Relaxed structures: Pt3Al

In Pt3Al, every Al atom was replaced by Si, In, Sn or Tl. Each began in the structure of Pt3Al, and the atoms and the lattice relaxed within its symmetry.

Pt3Al (I4/mcm), relaxed in optPBE-vdW (VASP):
{"group": "I4/mcm", "cell": {"a": 5.532, "c": 8.009}, "sites": [["Al", "4b", 0, 0.5, 0.25], ["Pt", "4a", 0, 0, 0.25], ["Pt", "8h", 0.2038, 0.2962, 0.5]]}

Pt3Si (I4/mcm), unstable to distortion according to a learned potential, relaxed in LDA (our DFT code):
{"group": "I4/mcm", "cell": {"a": 5.419, "c": 7.764}, "sites": [["Pt", "4a", 0, 0, 0.25], ["Pt", "8h", 0.184, 0.316, 0.5], ["Si", "4b", 0, 0.5, 0.25]]}

Pt3Si (I4/mcm), unstable to distortion according to a learned potential, relaxed in optPBE-vdW (VASP):
{"group": "I4/mcm", "cell": {"a": 5.568, "c": 7.898}, "sites": [["Pt", "4a", 0, 0, 0.25], ["Pt", "8h", 0.1818, 0.3182, 0.5], ["Si", "4b", 0, 0.5, 0.25]]}

Pt3Si (I4/mcm), unstable to distortion according to a learned potential, relaxed in HISS (our DFT code):
{"group": "I4/mcm", "cell": {"a": 5.46, "c": 7.751}, "sites": [["Pt", "4a", 0, 0, 0.25], ["Pt", "8h", 0.181, 0.319, 0.5], ["Si", "4b", 0, 0.5, 0.25]]}

Pt3In (Pm-3m), relaxed in optPBE-vdW (VASP):
{"group": "Pm-3m", "cell": {"a": 4.069}, "sites": [["In", "1b", 0.5, 0.5, 0.5], ["Pt", "3d", 0, 0, 0.5]]}

Pt3Tl (Pm-3m), relaxed in PBEsol (VASP):
{"group": "Pm-3m", "cell": {"a": 4.037}, "sites": [["Pt", "3d", 0, 0, 0.5], ["Tl", "1b", 0.5, 0.5, 0.5]]}

Pt3Tl (Pm-3m), relaxed in LDA (our DFT code):
{"group": "Pm-3m", "cell": {"a": 4.009}, "sites": [["Pt", "3d", 0, 0, 0.5], ["Tl", "1b", 0.5, 0.5, 0.5]]}

Pt3Tl (Pm-3m), relaxed in optPBE-vdW (VASP):
{"group": "Pm-3m", "cell": {"a": 4.121}, "sites": [["Pt", "3d", 0, 0, 0.5], ["Tl", "1b", 0.5, 0.5, 0.5]]}

Pt3Tl (Pm-3m), relaxed in r2SCAN+SOC (our DFT code):
{"group": "Pm-3m", "cell": {"a": 4.059}, "sites": [["Pt", "3d", 0, 0, 0.5], ["Tl", "1b", 0.5, 0.5, 0.5]]}

Pt3Tl (Pm-3m), relaxed in HSE06 (our DFT code):
{"group": "Pm-3m", "cell": {"a": 4.05}, "sites": [["Pt", "3d", 0, 0, 0.5], ["Tl", "1b", 0.5, 0.5, 0.5]]}

Pt3Tl (Pm-3m), relaxed in HISS (our DFT code):
{"group": "Pm-3m", "cell": {"a": 4.035}, "sites": [["Pt", "3d", 0, 0, 0.5], ["Tl", "1b", 0.5, 0.5, 0.5]]}
